Orthorhombic Pt4Pd3 from first principles

The starting structure is a calculated one from the Alexandria database (agm005533517).

r2SCAN: meta-GGA DFT (our DFT code), gave the structure
HSE06: hybrid DFT (our DFT code), at the r2SCAN geometry
PBEsol: plane-wave DFT (our DFT code), relaxed for itself
r2SCAN+SOC: meta-GGA DFT (our DFT code), at the r2SCAN geometry

Computing times, on virtual CPUs of a shared AMD EPYC server
Method | k-points | One run
r2SCAN (our DFT code) | 13×13×13 | 2.2 min on 2 CPUs
r2SCAN (VASP) | 13×13×13 | not given
PBEsol (our DFT code) | 13×13×13 | 2.2 min on 1 CPU
r2SCAN+SOC (our DFT code) | 13×13×13 | 75 s on 8 CPUs
HSE06 (our DFT code) | 12×12×12 | 68 s on 16 CPUs
One run is the wall time to compute the 7-atom cell from scratch, at fixed geometry with those k-points, plus any analysis of its bands, orbitals and charges, which differs between methods.

HSE06 tends to make a metal's bands too wide and its moments too large, so a GGA is often nearer to measurement. The density of states is a broadened average over interpolated bands, and can be 20% or more from the value at the Fermi level itself.

The crystal is orthorhombic (Immm). Its primitive cell in extended XYZ format, in Å:
7
Lattice="-2.7599 0 0 0 3.9391 0 1.3799 -1.9696 -9.7231" pbc="T T T"
Pd 0 0 0
Pd -1.38 1.97 -4.162
Pd 0 0 -5.561
Pt -1.38 1.97 -6.942
Pt 0 0 -2.781
Pt -1.38 1.97 -1.397
Pt 0 0 -8.326

Property | Method and value
Formation energy (eV/atom) | r2SCAN gives −0.023, PBEsol gives −0.021
Volume per atom (Å³) | r2SCAN gives 15.10, PBEsol gives 14.79
Bulk modulus (GPa) | PBEsol gives 253
Density of states at E_F (states/eV per atom) | r2SCAN gives 1.84, HSE06 gives 1.29, PBEsol gives 1.91, r2SCAN+SOC gives 1.66
Shear modulus (GPa) | PBEsol gives 64
Debye temperature from elasticity (K) | PBEsol gives 262
Highest phonon at Γ (cm⁻¹) | PBEsol gives 211

It has no band gap in r2SCAN, and the states at the Fermi level are mainly Pt d and Pd d. It has none in HSE06 either.

At 0 K, PBEsol finds no imaginary vibration at the zone centre.